Computed properties of MgScCuZn (P-43m)

This crystal was derived from MgScCuZn (F-43m) by rearranging the Mg and Sc atoms into a pattern of space group P-43m.

Structure relaxed by r2SCAN in the program VASP. Also run on that structure: the hybrid HSE06 (VASP). Relaxed separately: PBEsol (VASP) and the machine-learned potential PET-MAD-S 1.6.

Computing times, on virtual CPUs of a shared Intel Xeon server
Method | k-points | One run
r2SCAN (VASP) | 5×5×5 | not given
r2SCAN (GPAW) | 5×5×5 | 6.7 min on 6 CPUs
PBEsol (VASP) | 5×5×5 | not given
SCAN+rVV10 (VASP) | 5×5×5 | not given
SCAN (VASP) | 5×5×5 | not given
HSE06 (VASP) | 6×6×6 | not given
PET-MAD-S 1.6 | n/a | under 1 s on 1 CPU
One run is the wall time to compute the 16-atom cell from scratch, at fixed geometry with those k-points, plus any analysis of its bands, orbitals and charges, which differs between methods. HSE06 (VASP) takes its exact exchange from every second k-point along each axis.

HSE06 tends to make a metal's bands too wide and its moments too large, so a GGA is often nearer to measurement. The density of states is a broadened average over interpolated bands, and can be 20% or more from the value at the Fermi level itself.

Property | Method and value
Formation energy (eV/atom) | r2SCAN gives −0.216, PBEsol gives −0.202, PET-MAD-S 1.6 gives −0.237
Volume per atom (Å³) | r2SCAN gives 17.02, PBEsol gives 16.73, PET-MAD-S 1.6 gives 17.04
Bulk modulus (GPa) | PET-MAD-S 1.6 gives 65
Density of states within 0.4 eV of E_F (states/eV per atom) | r2SCAN gives 0.50, HSE06 gives 0.39, PBEsol gives 0.56

It has no band gap in r2SCAN. It has none in HSE06 either.

At 0 K, PET-MAD-S 1.6 finds no imaginary vibration at the zone centre. In r2SCAN another ordering, of space group F-43m, lies 53 meV/atom lower.

data_MgScCuZn
_symmetry_space_group_name_H-M 'P-43m'
_symmetry_Int_Tables_number 215
_cell_length_a 6.481
_cell_length_b 6.481
_cell_length_c 6.481
_cell_angle_alpha 90
_cell_angle_beta 90
_cell_angle_gamma 90
loop_
_atom_site_label
_atom_site_fract_x
_atom_site_fract_y
_atom_site_fract_z
Mg1 0 0.5 0.5
Sc1 0 0 0
Sc2 0 0 0.5
Mg2 0.5 0.5 0.5
Cu1 0.2453 0.2453 0.7547
Zn1 0.2523 0.2523 0.2523